Relaxed structures: MgZn3S2Se2

In MgZn3S2Se2, every Zn atom was replaced by Cu or Hg. Each began in the structure of MgZn3S2Se2, and the atoms and the lattice relaxed within its symmetry.

MgZn3S2Se2 (R3m), relaxed in r2SCAN (VASP):
{"group": "R3m", "cell": {"a": 3.947, "c": 38.961}, "sites": [["Mg", "3a", 0, 0, 0.9963], ["S", "3a", 0, 0, 0.5216], ["S", "3a", 0, 0, 0.9334], ["Se", "3a", 0, 0, 0.1069], ["Se", "3a", 0, 0, 0.3555], ["Zn", "3a", 0, 0, 0.17], ["Zn", "3a", 0, 0, 0.4181], ["Zn", "3a", 0, 0, 0.5814]]}

MgZn3S2Se2 (R3m), relaxed in PBEsol (VASP):
{"group": "R3m", "cell": {"a": 3.925, "c": 38.878}, "sites": [["Mg", "3a", 0, 0, 0.996], ["S", "3a", 0, 0, 0.5215], ["S", "3a", 0, 0, 0.933], ["Se", "3a", 0, 0, 0.1071], ["Se", "3a", 0, 0, 0.3559], ["Zn", "3a", 0, 0, 0.1701], ["Zn", "3a", 0, 0, 0.4184], ["Zn", "3a", 0, 0, 0.5812]]}

MgCu3S2Se2 (R3m), relaxed in PBEsol (VASP):
{"group": "R3m", "cell": {"a": 3.763, "c": 38.108}, "sites": [["Cu", "3a", 0, 0, 0.1722], ["Cu", "3a", 0, 0, 0.4192], ["Cu", "3a", 0, 0, 0.5805], ["Mg", "3a", 0, 0, 0.9925], ["S", "3a", 0, 0, 0.5211], ["S", "3a", 0, 0, 0.9291], ["Se", "3a", 0, 0, 0.1103], ["Se", "3a", 0, 0, 0.3583]]}

MgHg3S2Se2 (R3m), relaxed in r2SCAN (VASP):
{"group": "R3m", "cell": {"a": 4.252, "c": 41.325}, "sites": [["Hg", "3a", 0, 0, 0.1702], ["Hg", "3a", 0, 0, 0.4141], ["Hg", "3a", 0, 0, 0.5854], ["Mg", "3a", 0, 0, 0.9975], ["S", "3a", 0, 0, 0.5231], ["S", "3a", 0, 0, 0.9383], ["Se", "3a", 0, 0, 0.1052], ["Se", "3a", 0, 0, 0.3494]]}

MgHg3S2Se2 (R3m), relaxed in PBEsol (VASP):
{"group": "R3m", "cell": {"a": 4.228, "c": 41.016}, "sites": [["Hg", "3a", 0, 0, 0.1704], ["Hg", "3a", 0, 0, 0.4144], ["Hg", "3a", 0, 0, 0.5853], ["Mg", "3a", 0, 0, 0.9973], ["S", "3a", 0, 0, 0.523], ["S", "3a", 0, 0, 0.9376], ["Se", "3a", 0, 0, 0.1054], ["Se", "3a", 0, 0, 0.3498]]}
